Relaxed structures: CuBiOTe

In CuBiOTe, one Cu atom in 8 was replaced by Ni or Pb. All runs used one cell of 32 atoms, in which the atoms and the lattice relaxed.

CuBiOTe (P4/nmm), relaxed in PBE (VASP):
{"group": "P4/nmm", "origin": 2, "cell": {"a": 4.062, "c": 9.728}, "sites": [["Bi", "2c", 0.25, 0.25, 0.1264], ["Cu", "2b", 0.25, 0.75, 0.5], ["O", "2a", 0.25, 0.75, 0], ["Te", "2c", 0.25, 0.25, 0.6783]]}

Ni substituting for Cu in CuBiOTe (P4/nmm), 1 in 8, relaxed in PBE (VASP):
{"group": "I-4m2", "cell": {"a": 8.084, "c": 19.601}, "sites": [["Bi", "8i", 0, 0.2499, 0.1871], ["Bi", "8i", 0, 0.2502, 0.6867], ["Cu", "2b", 0, 0, 0.5], ["Cu", "4f", 0, 0.5, 0.5017], ["Cu", "8g", 0.2485, 0.2485, 0], ["Ni", "2a", 0, 0, 0], ["O", "2c", 0, 0.5, 0.25], ["O", "2d", 0, 0.5, 0.75], ["O", "4e", 0, 0, 0.2501], ["O", "8h", 0.25, 0.25, 0.75], ["Te", "8i", 0, 0.2441, 0.9127], ["Te", "8i", 0, 0.2502, 0.4116]]}

Pb substituting for Cu in CuBiOTe (P4/nmm), 1 in 8, relaxed in PBE (VASP):
32
Lattice="0 8.2528 0 -8.2187 0 -0.429 4.6359 4.1264 10.4395" pbc="T T T"
O -8.114 4.131 -0.285
O -8.148 8.258 -0.35
O -6.099 2.054 -0.217
O -4.125 4.131 -0.168
O -6.099 6.208 -0.217
O -4.082 8.258 -0.183
Bi -6.143 8.258 0.854
Bi -6.15 4.131 0.958
Bi -2.05 8.258 1.088
Bi -1.973 4.131 1.477
Te -0.23 2.167 3.145
Te -0.23 6.096 3.145
Te -4.032 1.951 3.264
Te -4.032 6.312 3.264
Cu 1.932 2.809 4.526
Cu 1.932 5.454 4.526
Cu -4.018 4.131 4.872
Cu -2.058 2.122 5.086
Cu -0.156 4.131 5.084
Cu -2.058 6.14 5.086
Cu -3.521 8.258 5.069
Pb 1.304 8.258 5.097
Te -1.433 8.258 6.733
Te -2.137 4.131 6.759
Te 1.952 4.131 6.801
Te 2.94 8.258 7.586
Bi -3.448 6.257 8.901
Bi -3.448 10.259 8.901
Bi 0.728 6.274 9.092
Bi 0.728 10.241 9.092
O 2.627 6.075 10.318
O 2.627 10.441 10.318
